Trigonal YIrH6 from first principles

YIrH6 was derived from LaIrH6 (R-3m) by replacing La by Y.

Structure relaxed by r2SCAN in the program VASP. Also run on that structure: the hybrid HSE06 (VASP) and RPA@r2SCAN (VASP). Relaxed separately: PBEsol (VASP).

Computing times, on virtual CPUs of a shared AMD EPYC server
Method | k-points | One run
r2SCAN (VASP) | 10×10×10 | not given
r2SCAN (GPAW) | 10×10×10 | 2.6 min on 8 CPUs
PBEsol (VASP) | 10×10×10 | not given
rSCAN (Quantum ESPRESSO) | 10×10×10 | not given
TASK (GPAW) | 10×10×10 | 3.2 min on 2 CPUs
DD-PBE0 (VASP) | 6×6×6 | not given
HSE06 (VASP) | 10×10×10 | not given
RPA@r2SCAN (VASP) | n/a | not given
One run is the wall time to compute the 8-atom cell from scratch, at fixed geometry with those k-points, plus any analysis of its bands, orbitals and charges, which differs between methods. HSE06 (VASP) takes its exact exchange from every second k-point along each axis. One run of DD-PBE0 (VASP) leaves out the run for its permittivity. The RPA's time for a cell covers about twenty starts of its program, on the primitive cell and several k-meshes, which count as one run.

Spin-orbit coupling is left out of the properties listed below, though the crystal holds Ir. The RPA's numerical error is about 5 meV per atom in a crystal with a clear gap and 15 in one without, or at times three times that, so it doesn't resolve smaller differences.

Trigonal, R-3m (No. 166, hexagonal axes), with a = 4.451 Å, c = 11.687 Å
H 18h (0.5109, 0.0217, 0.0880)
Y 3a (0, 0, 0)
Ir 3b (0, 0, 1/2)

At 0 K, the machine-learned potential PET-OMat-S finds it unstable, with imaginary vibration at the zone centre (down to 61i cm⁻¹).

Band gap (eV): r2SCAN gives 2.33, HSE06 gives 2.84, PBEsol gives 1.63
Formation energy (eV/atom): r2SCAN gives −0.526, PBEsol gives −0.508, RPA@r2SCAN gives −0.429
Volume per atom (Å³): r2SCAN gives 8.35, PBEsol gives 8.04
Harmonic-mean electron mass (m_e): PBEsol gives 0.527
Harmonic-mean hole mass (m_e): r2SCAN gives 0.31, PBEsol gives 0.27

In r2SCAN the gap is indirect; the valence edge is mainly H s and Ir p; the conduction edge is mainly Ir d and Y d.